NbNS (Immm)

This crystal was derived from NbPS (Immm) by replacing P by N.

How was it computed?
Structure relaxed by r2SCAN in a DFT program. Relaxed separately: the hybrid HSE06, PBEsol and the machine-learned potential PET-MAD-S 1.6.

Computing times, on virtual CPUs of a shared AMD EPYC server
Method | k-points | One run
r2SCAN | 12×12×12 | 82 s on 1 CPU
PBEsol | 12×12×12 | 57 s on 1 CPU
r2SCAN+D3(BJ)+SOC | 12×12×12 | 2 min on 2 CPUs
HSE06 | 10×10×10 | 33 s on 8 CPUs
PET-MAD-S 1.6 | n/a | under 1 s on 1 CPU
PBEsol+DMFT (w2dynamics) | 10×10×10 | not given
One run is the wall time to compute the 6-atom cell from scratch, at fixed geometry with those k-points, plus any analysis of its bands, orbitals and charges, which differs between methods. DMFT's k-points and times are for primitive cells, which can have fewer atoms, and one run covers its bands and all the iterations of its loop.

The formation energy's elemental references include the S8 molecule. HSE06 tends to make a metal's bands too wide and its moments too large, so a GGA is often nearer to measurement. The density of states is a broadened average over interpolated bands, and can be 20% or more from the value at the Fermi level itself.

Where are the atoms?
Orthorhombic, Immm (No. 71), with a = 3.294 Å, b = 4.836 Å, c = 10.904 Å
N 4g (0, 0.353, 0)
S 4j (1/2, 0, 0.2004)
Nb 4i (0, 0, 0.3802)

What does the calculation predict?
Property | Method and value
Formation energy (eV/atom) | r2SCAN gives −0.813, HSE06 gives −0.736, PBEsol gives −0.779, PET-MAD-S 1.6 gives −0.853
Volume per atom (Å³) | r2SCAN gives 14.48, HSE06 gives 14.23, PBEsol gives 14.09, PET-MAD-S 1.6 gives 14.39
Bulk modulus (GPa) | PBEsol gives 155, PET-MAD-S 1.6 gives 137
Density of states at E_F (states/eV per atom) | r2SCAN gives 0.25, HSE06 gives 0.11, PBEsol gives 0.27
Shear modulus (GPa) | PBEsol gives 78, PET-MAD-S 1.6 gives 74
Debye temperature from elasticity (K) | PBEsol gives 519, PET-MAD-S 1.6 gives 508
Highest phonon at Γ (cm⁻¹) | r2SCAN gives 950, HSE06 gives 1007, PBEsol gives 949, PET-MAD-S 1.6 gives 859

It has no band gap in r2SCAN, and the states at the Fermi level are mainly Nb d. It has none in HSE06 either. Dynamical mean-field theory (PBEsol+DMFT in w2dynamics; U = 3.1 eV and J = 0.48 eV on Nb d; a static U of 6 eV on N p and 3 eV on S p) describes the paramagnet at 600 K. Such results depend on U and J, and some true Mott insulators stay metals. The paramagnet is a Fermi liquid. It has a mass enhancement of 1.1 and no large unscreened d moment.

What is known of its stability?
At 0 K, r2SCAN finds no imaginary vibration at the zone centre.